Relaxed structures: Al5P3Sb2

Films of Al5P3Sb2 with (100) faces were cut to different thicknesses. Each has the bulk's composition, and bare surfaces. Indices refer to the conventional cell of the ordered crystal (I-4m2). The in-plane lattice was held at the bulk's, and all atoms relaxed.

The (100) surface of Al5P3Sb2 (I-4m2), 4.1 Å film, relaxed in PBEsol (VASP):
20
Lattice="28.6758 0 0 0 4.0642 0 0 0 15.0321" pbc="T T F"
Sb 9.38 0 5.514
Sb 4.26 0 5.699
P 21.251 0 6.512
P 15.824 0 6.575
Al 11.615 0 6.893
Al 8.561 2.032 6.939
Al 3.217 2.032 6.953
Al 14.752 2.032 7.076
P 26.867 0 7.397
Al 6.145 0 7.526
Al 20.483 2.032 7.506
P 12.529 2.032 7.635
Al 0.414 0 7.956
Al 17.555 0 8.079
Al 22.899 0 8.094
Al 25.953 2.032 8.139
P 1.486 2.032 8.457
P 6.913 2.032 8.52
Sb 18.598 2.032 9.333
Sb 23.718 2.032 9.518

The (100) surface of Al5P3Sb2 (I-4m2), 6.1 Å film, relaxed in PBEsol (VASP):
30
Lattice="28.6758 0 0 0 4.0642 0 0 0 17.0642" pbc="T T F"
Sb 4.417 0 6.077
Sb 10.055 0 6.077
P 15.426 0 6.391
P 21.503 0 6.39
P 27.558 0 6.407
Al 3.042 2.032 6.943
Al 8.682 2.032 6.95
Al 20.416 2.032 6.941
Al 26.456 2.032 6.916
Al 14.357 2.032 6.978
Al 5.575 0 8.532
Al 11.233 0 8.532
Al 16.448 0 8.532
Al 22.513 0 8.532
Al 28.637 0 8.532
P 1.306 2.032 8.532
P 6.938 2.032 8.532
P 12.579 2.032 8.532
Sb 18.271 2.032 8.532
Sb 24.32 2.032 8.532
Al 3.042 2.032 10.121
Al 8.682 2.032 10.114
Al 14.357 2.032 10.086
Al 20.416 2.032 10.124
Al 26.456 2.032 10.148
P 15.426 0 10.673
P 21.503 0 10.675
P 27.558 0 10.657
Sb 4.417 0 10.987
Sb 10.055 0 10.987

The (100) surface of Al5P3Sb2 (I-4m2), 8.1 Å film, relaxed in PBEsol (VASP):
40
Lattice="28.6758 0 0 0 4.0642 0 0 0 19.0964" pbc="T T F"
P 21.555 0 5.811
P 15.183 0 6.147
P 27.839 0 6.448
Al 20.475 2.032 6.368
Sb 9.821 0 6.474
Sb 4.495 0 6.628
Al 26.69 2.032 6.834
Al 14.264 2.032 6.954
Al 3.179 2.032 7.594
Al 8.673 2.032 7.636
Al 22.721 0 7.856
Sb 18.367 2.032 7.931
Al 16.69 0 7.952
Sb 24.383 2.032 8.084
Al 0.017 0 8.639
Al 11.38 0 8.647
P 12.705 2.032 8.695
Al 5.691 0 9.02
P 1.293 2.032 8.979
P 7 2.032 9.275
P 21.338 0 9.822
P 15.631 0 10.117
Al 20.029 2.032 10.076
P 27.043 0 10.401
Al 25.718 2.032 10.449
Al 14.355 2.032 10.457
Sb 10.045 0 11.012
Al 2.352 2.032 11.144
Sb 4.029 0 11.166
Al 8.383 2.032 11.241
Al 17.517 0 11.502
Al 23.011 0 11.461
Al 28.601 0 12.142
Al 12.352 0 12.262
Sb 18.833 2.032 12.469
P 13.501 2.032 12.649
Sb 24.159 2.032 12.623
Al 6.137 0 12.728
P 0.845 2.032 12.949
P 7.217 2.032 13.285
